Computed properties of Sn4SSeTe2 (Pmm2)

Sn4SSeTe2 was built from Pb4SSeTe2 (Pmm2; itself made from Pb2SSe by substitution) by replacing Pb by Sn.

Method
PBE: plane-wave DFT (Quantum ESPRESSO), gave the structure
PET-MAD-S 1.6: machine-learned potential, relaxed for itself

Computing times, on virtual CPUs of a shared server
Method | k-points | One run
PBE (Quantum ESPRESSO) | 8×6×4 | 2 min on 16 CPUs
PET-MAD-S 1.6 | n/a | under 1 s on 1 CPU
One run is the wall time to compute the 8-atom cell from scratch, at fixed geometry with those k-points, plus any analysis of its bands, orbitals and charges, which differs between methods.

A machine-learned potential finds that this structure, once disturbed, distorts and gains at least 13 meV per atom. The formation energy's elemental references include the S8 molecule.

Structure
data_Sn4SSeTe2
_symmetry_space_group_name_H-M 'Pmm2'
_symmetry_Int_Tables_number 25
_cell_length_a 4.353
_cell_length_b 6.232
_cell_length_c 8.812
_cell_angle_alpha 90
_cell_angle_beta 90
_cell_angle_gamma 90
loop_
_atom_site_label
_atom_site_fract_x
_atom_site_fract_y
_atom_site_fract_z
S1 0 0.5 0.4899
Se1 0.5 0 0.7401
Te1 0 0.5 0.9918
Te2 0.5 0 0.2436
Sn1 0 0 0.99
Sn2 0.5 0.5 0.2869
Sn3 0 0 0.5141
Sn4 0.5 0.5 0.7435

Properties
Method | Formation energy (eV/atom) | Volume per atom (Å³) | Highest TO phonon at Γ (cm⁻¹)
PBE | −0.336 | 29.88 | n/a
PET-MAD-S 1.6 | −0.329 | 29.84 | 183

It has no band gap in PBE.

Stability
The polar vibrations of monochalcogenides of Ge, Sn or Pb are sensitive to the pseudopotential, the basis and, with a narrow gap or none, the k-mesh. Under one functional, two programs can differ on them by tens of cm⁻¹, and even on whether the cell is stable, so a difference between methods needn't come from the functional. At 0 K, local-orbital PBE in the program CP2K finds it unstable, with imaginary vibration at the zone centre (down to 96i cm⁻¹).